Relaxed structures: ZnRu15Si16

A second Zn atom was put on Ru sites at different distances from the first, in Zn-doped RuSi. All runs used one cell of 32 atoms, in which the atoms and the lattice relaxed.

ZnRu15Si16 (Fm-3m), relaxed in r2SCAN:
{"group": "Fm-3m", "cell": {"a": 11.679}, "sites": [["Ru", "4b", 0, 0, 0.5], ["Ru", "8c", 0.25, 0.25, 0.25], ["Ru", "24d", 0, 0.25, 0.25], ["Ru", "24e", 0, 0, 0.2486], ["Si", "32f", 0.1245, 0.1245, 0.3755], ["Si", "32f", 0.1263, 0.1263, 0.1263], ["Zn", "4a", 0, 0, 0]]}

ZnRu15Si16 (Fm-3m), relaxed in PBEsol:
{"group": "Fm-3m", "cell": {"a": 11.667}, "sites": [["Ru", "4b", 0, 0, 0.5], ["Ru", "8c", 0.25, 0.25, 0.25], ["Ru", "24d", 0, 0.25, 0.25], ["Ru", "24e", 0, 0, 0.2487], ["Si", "32f", 0.1245, 0.1245, 0.3755], ["Si", "32f", 0.1264, 0.1264, 0.1264], ["Zn", "4a", 0, 0, 0]]}

ZnRu15Si16 (Fm-3m), relaxed in r2SCAN+D3(BJ):
{"group": "Fm-3m", "cell": {"a": 11.625}, "sites": [["Ru", "4b", 0, 0, 0.5], ["Ru", "8c", 0.25, 0.25, 0.25], ["Ru", "24d", 0, 0.25, 0.25], ["Ru", "24e", 0, 0, 0.2486], ["Si", "32f", 0.1246, 0.1246, 0.3754], ["Si", "32f", 0.1261, 0.1261, 0.1261], ["Zn", "4a", 0, 0, 0]]}

ZnRu7Si8 (I4/mmm), close pair, relaxed in r2SCAN:
{"group": "I4/mmm", "cell": {"a": 8.275, "c": 11.731}, "sites": [["Ru", "4e", 0, 0, 0.3741], ["Ru", "8g", 0, 0.5, 0.1251], ["Ru", "16m", 0.2489, 0.2489, 0.1251], ["Si", "8i", 0, 0.2561, 0], ["Si", "8j", 0, 0.2484, 0.5], ["Si", "16n", 0, 0.2529, 0.2531], ["Zn", "4e", 0, 0, 0.1239]]}

ZnRu7Si8 (I4/mmm), close pair, relaxed in PBEsol:
{"group": "I4/mmm", "cell": {"a": 8.267, "c": 11.717}, "sites": [["Ru", "4e", 0, 0, 0.3741], ["Ru", "8g", 0, 0.5, 0.1251], ["Ru", "16m", 0.249, 0.249, 0.125], ["Si", "8i", 0, 0.2565, 0], ["Si", "8j", 0, 0.2486, 0.5], ["Si", "16n", 0, 0.253, 0.253], ["Zn", "4e", 0, 0, 0.1239]]}

ZnRu7Si8 (I4/mmm), close pair, relaxed in r2SCAN+D3(BJ):
{"group": "I4/mmm", "cell": {"a": 8.236, "c": 11.679}, "sites": [["Ru", "4e", 0, 0, 0.3742], ["Ru", "8g", 0, 0.5, 0.1251], ["Ru", "16m", 0.2488, 0.2488, 0.1251], ["Si", "8i", 0, 0.2553, 0], ["Si", "8j", 0, 0.2487, 0.5], ["Si", "16n", 0, 0.2527, 0.2529], ["Zn", "4e", 0, 0, 0.1242]]}

ZnRu7Si8 (Cmmm), middle pair, relaxed in r2SCAN:
{"group": "Cmmm", "cell": {"a": 8.322, "b": 11.661, "c": 4.133}, "sites": [["Ru", "2b", 0, 0.5, 0], ["Ru", "4f", 0.25, 0.25, 0.5], ["Ru", "4h", 0.2498, 0.5, 0.5], ["Ru", "4i", 0, 0.2477, 0], ["Si", "4j", 0, 0.1266, 0.5], ["Si", "4j", 0, 0.3755, 0.5], ["Si", "8p", 0.2454, 0.3742, 0], ["Zn", "2a", 0, 0, 0]]}

ZnRu7Si8 (Cmmm), middle pair, relaxed in PBEsol:
{"group": "Cmmm", "cell": {"a": 8.314, "b": 11.645, "c": 4.13}, "sites": [["Ru", "2b", 0, 0.5, 0], ["Ru", "4f", 0.25, 0.25, 0.5], ["Ru", "4h", 0.2495, 0.5, 0.5], ["Ru", "4i", 0, 0.2477, 0], ["Si", "4j", 0, 0.1266, 0.5], ["Si", "4j", 0, 0.3754, 0.5], ["Si", "8p", 0.2454, 0.3742, 0], ["Zn", "2a", 0, 0, 0]]}

ZnRu7Si8 (Cmmm), middle pair, relaxed in r2SCAN+D3(BJ):
{"group": "Cmmm", "cell": {"a": 8.281, "b": 11.606, "c": 4.115}, "sites": [["Ru", "2b", 0, 0.5, 0], ["Ru", "4f", 0.25, 0.25, 0.5], ["Ru", "4h", 0.2498, 0.5, 0.5], ["Ru", "4i", 0, 0.2476, 0], ["Si", "4j", 0, 0.1263, 0.5], ["Si", "4j", 0, 0.3754, 0.5], ["Si", "8p", 0.2459, 0.3743, 0], ["Zn", "2a", 0, 0, 0]]}

ZnRu7Si8 (Fd-3m), far pair, relaxed in r2SCAN:
{"group": "Fd-3m", "origin": 2, "cell": {"a": 11.703}, "sites": [["Ru", "8a", 0.125, 0.125, 0.125], ["Ru", "48f", 0.1238, 0.375, 0.875], ["Si", "16c", 0, 0, 0], ["Si", "16d", 0, 0, 0.5], ["Si", "32e", 0.002, 0.002, 0.248], ["Zn", "8b", 0.125, 0.125, 0.625]]}

ZnRu7Si8 (Fd-3m), far pair, relaxed in PBEsol:
{"group": "Fd-3m", "origin": 2, "cell": {"a": 11.691}, "sites": [["Ru", "8a", 0.125, 0.125, 0.125], ["Ru", "48f", 0.1238, 0.375, 0.875], ["Si", "16c", 0, 0, 0], ["Si", "16d", 0, 0, 0.5], ["Si", "32e", 0.0021, 0.0021, 0.2479], ["Zn", "8b", 0.125, 0.125, 0.625]]}

ZnRu7Si8 (Fd-3m), far pair, relaxed in r2SCAN+D3(BJ):
{"group": "Fd-3m", "origin": 2, "cell": {"a": 11.647}, "sites": [["Ru", "8a", 0.125, 0.125, 0.125], ["Ru", "48f", 0.1237, 0.375, 0.875], ["Si", "16c", 0, 0, 0], ["Si", "16d", 0, 0, 0.5], ["Si", "32e", 0.0018, 0.0018, 0.2482], ["Zn", "8b", 0.125, 0.125, 0.625]]}
